Relaxed structures: Bi2SeO5

Biaxial strain was applied to Bi2SeO5 in the (010) plane. Positive strain is tensile. The atoms and the rest of the lattice relaxed, so that the only stress is the imposed one.

Bi2SeO5 (Aem2), +1.5% biaxial strain in the (010) plane, relaxed in r2SCAN+D3(BJ):
{"group": "Aem2", "cell": {"a": 11.529, "b": 16.101, "c": 5.562}, "sites": [["Bi", "4c", 0.1201, 0.25, 0.0056], ["Bi", "4c", 0.3759, 0.25, 0.4628], ["Bi", "8d", 0.109, 0.0855, 0.4629], ["O", "4a", 0, 0, 0.2516], ["O", "4c", 0.2035, 0.25, 0.3604], ["O", "8d", 0.0116, 0.1624, 0.1922], ["O", "8d", 0.2282, 0.0573, 0.0804], ["O", "8d", 0.3016, 0.1549, 0.7455], ["O", "8d", 0.4185, 0.1483, 0.163], ["Se", "8d", 0.356, 0.0858, 0.9529]]}

Bi2SeO5 (Aem2), +1.5% biaxial strain in the (010) plane, relaxed in rVV10:
{"group": "Aem2", "cell": {"a": 11.583, "b": 16.363, "c": 5.653}, "sites": [["Bi", "4c", 0.1176, 0.25, 0.989], ["Bi", "4c", 0.3752, 0.25, 0.4628], ["Bi", "8d", 0.1113, 0.0854, 0.4579], ["O", "4a", 0, 0, 0.2424], ["O", "4c", 0.2022, 0.25, 0.3537], ["O", "8d", 0.0089, 0.1628, 0.1896], ["O", "8d", 0.2395, 0.0502, 0.0956], ["O", "8d", 0.2942, 0.1555, 0.7551], ["O", "8d", 0.427, 0.1497, 0.1625], ["Se", "8d", 0.3613, 0.0863, 0.9523]]}

Bi2SeO5 (Aem2), +3% biaxial strain in the (010) plane, relaxed in r2SCAN+D3(BJ):
{"group": "Aem2", "cell": {"a": 11.699, "b": 15.94, "c": 5.644}, "sites": [["Bi", "4c", 0.1211, 0.25, 0.0141], ["Bi", "4c", 0.3736, 0.25, 0.4599], ["Bi", "8d", 0.1069, 0.086, 0.4649], ["O", "4a", 0, 0, 0.2568], ["O", "4c", 0.2023, 0.25, 0.363], ["O", "8d", 0.0118, 0.1626, 0.1937], ["O", "8d", 0.2237, 0.061, 0.0793], ["O", "8d", 0.302, 0.1533, 0.7402], ["O", "8d", 0.4142, 0.1502, 0.1575], ["Se", "8d", 0.3517, 0.0858, 0.9546]]}

Bi2SeO5 (Aem2), +3% biaxial strain in the (010) plane, relaxed in rVV10:
{"group": "Aem2", "cell": {"a": 11.754, "b": 16.202, "c": 5.736}, "sites": [["Bi", "4c", 0.118, 0.25, 0.9956], ["Bi", "4c", 0.3732, 0.25, 0.4593], ["Bi", "8d", 0.1096, 0.0858, 0.4589], ["O", "4a", 0, 0, 0.2474], ["O", "4c", 0.2018, 0.25, 0.3536], ["O", "8d", 0.0092, 0.1629, 0.1899], ["O", "8d", 0.235, 0.0528, 0.0943], ["O", "8d", 0.2943, 0.1552, 0.7525], ["O", "8d", 0.4234, 0.1505, 0.1595], ["Se", "8d", 0.3572, 0.0864, 0.954]]}

Bi2SeO5 (Aem2), +4.5% biaxial strain in the (010) plane, relaxed in r2SCAN+D3(BJ):
{"group": "Aem2", "cell": {"a": 11.87, "b": 15.796, "c": 5.727}, "sites": [["Bi", "4c", 0.1218, 0.25, 0.022], ["Bi", "4c", 0.3706, 0.25, 0.4568], ["Bi", "8d", 0.1047, 0.0865, 0.4671], ["O", "4a", 0, 0, 0.2617], ["O", "4c", 0.2006, 0.25, 0.3663], ["O", "8d", 0.0117, 0.1628, 0.1958], ["O", "8d", 0.2182, 0.0652, 0.0761], ["O", "8d", 0.3024, 0.1518, 0.7353], ["O", "8d", 0.4087, 0.1517, 0.1533], ["Se", "8d", 0.3466, 0.086, 0.9561]]}

Bi2SeO5 (Aem2), +4.5% biaxial strain in the (010) plane, relaxed in rVV10:
{"group": "Aem2", "cell": {"a": 11.925, "b": 16.056, "c": 5.82}, "sites": [["Bi", "4c", 0.1183, 0.25, 0.003], ["Bi", "4c", 0.3707, 0.25, 0.4558], ["Bi", "8d", 0.1078, 0.0861, 0.4603], ["O", "4a", 0, 0, 0.2528], ["O", "4c", 0.2007, 0.25, 0.3551], ["O", "8d", 0.0094, 0.163, 0.1908], ["O", "8d", 0.2292, 0.0559, 0.0909], ["O", "8d", 0.2946, 0.1546, 0.7489], ["O", "8d", 0.4183, 0.1511, 0.1571], ["Se", "8d", 0.3525, 0.0864, 0.9557]]}

Bi2SeO5 (Aem2), +4.5% biaxial strain in the (010) plane, other dimensions held, relaxed in r2SCAN+D3(BJ):
{"group": "Aem2", "cell": {"a": 11.87, "b": 16.269, "c": 5.727}, "sites": [["Bi", "4c", 0.1178, 0.25, 0.0191], ["Bi", "4c", 0.3649, 0.25, 0.4573], ["Bi", "8d", 0.1038, 0.0856, 0.4576], ["O", "4a", 0, 0, 0.254], ["O", "4c", 0.1965, 0.25, 0.3636], ["O", "8d", 0.011, 0.1617, 0.1912], ["O", "8d", 0.2188, 0.0624, 0.0781], ["O", "8d", 0.2953, 0.1551, 0.7443], ["O", "8d", 0.403, 0.1535, 0.1611], ["Se", "8d", 0.3444, 0.0898, 0.9579]]}

Bi2SeO5 (Aem2), +4.5% biaxial strain in the (010) plane, other dimensions held, relaxed in rVV10:
{"group": "Aem2", "cell": {"a": 11.925, "b": 16.542, "c": 5.82}, "sites": [["Bi", "4c", 0.1158, 0.25, 0.999], ["Bi", "4c", 0.3661, 0.25, 0.4529], ["Bi", "8d", 0.1063, 0.0855, 0.4525], ["O", "4a", 0, 0, 0.247], ["O", "4c", 0.1973, 0.25, 0.3512], ["O", "8d", 0.0097, 0.1619, 0.1858], ["O", "8d", 0.2302, 0.0545, 0.0937], ["O", "8d", 0.2883, 0.1569, 0.7576], ["O", "8d", 0.4135, 0.1533, 0.1641], ["Se", "8d", 0.35, 0.0903, 0.9583]]}
